Computed properties of ZrCdIn2 (P4/mmm)

ZrCdIn2 was derived from ZrAgIn2 (P4/mmm) by replacing Ag by Cd.

Structure relaxed by r2SCAN in our DFT code. Also run on that structure: RPA@r2SCAN (VASP). Relaxed separately: the hybrid HSE06 (our DFT code) and PBEsol (our DFT code).

Computing times, on virtual CPUs of a shared AMD EPYC server
Method | k-points | One run
r2SCAN (our DFT code) | 8×8×9 | 33 s on 1 CPU
r2SCAN (GPAW) | 8×8×9 | not given
PBEsol (our DFT code) | 8×8×9 | 22 s on 1 CPU
TM (VASP) | 8×8×9 | not given
LAK (VASP) | 8×8×9 | not given
HSE06 (our DFT code) | 7×7×7 | 40 s on 2 CPUs
RPA@r2SCAN (VASP) | n/a | not given
One run is the wall time to compute the 4-atom cell from scratch, at fixed geometry with those k-points, plus any analysis of its bands, orbitals and charges, which differs between methods. The RPA's time for a cell covers about twenty starts of its program, on the primitive cell and several k-meshes, which count as one run.

The RPA's numerical error is about 5 meV per atom in a crystal with a clear gap and 15 in one without, or at times three times that, so it doesn't resolve smaller differences. The Fermi velocity is from interpolated bands, which at times puts it 10 to 20% too low. HSE06 tends to make a metal's bands too wide and its moments too large, so a GGA is often nearer to measurement. The density of states is a broadened average over interpolated bands, and can be 20% or more from the value at the Fermi level itself.

The crystal is tetragonal (P4/mmm). Its primitive cell in JSON:
{"lattice_angstrom": [[4.4537, 0.0, 0.0], [0.0, 4.4537, 0.0], [0.0, 0.0, 4.349]], "species": ["Zr", "Cd", "In", "In"], "fractional": [[0.0, 0.0, 0.0], [0.5, 0.5, 0.0], [0.0, 0.5, 0.5], [0.5, 0.0, 0.5]]}

Property | r2SCAN | HSE06 | PBEsol | RPA@r2SCAN
Formation energy (eV/atom) | −0.329 | −0.318 | −0.305 | −0.305
Volume per atom (Å³) | 21.57 | 21.55 | 20.96 | n/a
Bulk modulus (GPa) | n/a | 87 | 91 | n/a
Density of states at E_F (states/eV per atom) | 0.29 | 0.26 | 0.32 | n/a
Shear modulus (GPa) | n/a | 49 | 49 | n/a
Debye temperature from elasticity (K) | n/a | 287 | 287 | n/a
Highest phonon at Γ (cm⁻¹) | 185 | 186 | 188 | n/a
Mean Fermi velocity (10⁵ m/s) | 7.5 | 8.4 | 7.0 | n/a

It has no band gap in r2SCAN. It has none in HSE06 either. With 11×11×11 k-points in place of 8×8×9, r2SCAN gives a mean Fermi velocity of 8.5 × 10⁵ m/s.

At 0 K, r2SCAN finds no imaginary vibration at the zone centre.